Relaxed structures: WMoS4

The amount of Cl in WMoS4 was varied, by putting it in place of one S atom (site 1 of 4) in cells of 36 and 12 atoms. In each cell the atoms and the lattice relaxed.

Cl substituting for S (site 1 of 4) in WMoS4 (P-3m1), 4.17% Cl, relaxed in PBE+D3(BJ) (GPAW) (doubtful):
{"group": "P31m", "cell": {"a": 5.448, "c": 24.2}, "sites": [["Cl", "1a", 0, 0, 0.0572], ["Mo", "1a", 0, 0, 0.3755], ["Mo", "2b", "1/3", "2/3", 0.3754], ["Mo", "3c", 0, 0.3333, 0.6246], ["S", "1a", 0, 0, 0.1898], ["S", "1a", 0, 0, 0.5597], ["S", "1a", 0, 0, 0.6893], ["S", "2b", "1/3", "2/3", 0.0596], ["S", "2b", "1/3", "2/3", 0.1928], ["S", "2b", "1/3", "2/3", 0.5598], ["S", "2b", "1/3", "2/3", 0.6893], ["S", "3c", 0, 0.333, 0.3106], ["S", "3c", 0, 0.3333, 0.809], ["S", "3c", 0, 0.3335, 0.4403], ["S", "3c", 0, 0.3336, 0.9396], ["W", "1a", 0, 0, 0.8744], ["W", "2b", "1/3", "2/3", 0.8743], ["W", "3c", 0, 0.343, 0.1264]]}

Cl substituting for S (site 1 of 4) in WMoS4 (P-3m1), 12.5% Cl, relaxed in PBE+D3(BJ) (GPAW):
12
Lattice="1.5698 -2.719 0 1.5698 2.719 0 0 0 24.5746" pbc="T T T"
Cl 1.57 0.906 1.408
W 1.57 -0.906 3.237
S 1.57 0.906 4.783
S 1.57 -0.906 7.725
Mo 1.57 0.906 9.295
S 1.57 -0.906 10.865
S 1.57 0.906 13.761
Mo 1.57 -0.906 15.33
S 1.57 0.906 16.899
S 1.57 -0.906 19.8
W 1.57 0.906 21.382
S 1.57 -0.906 22.963
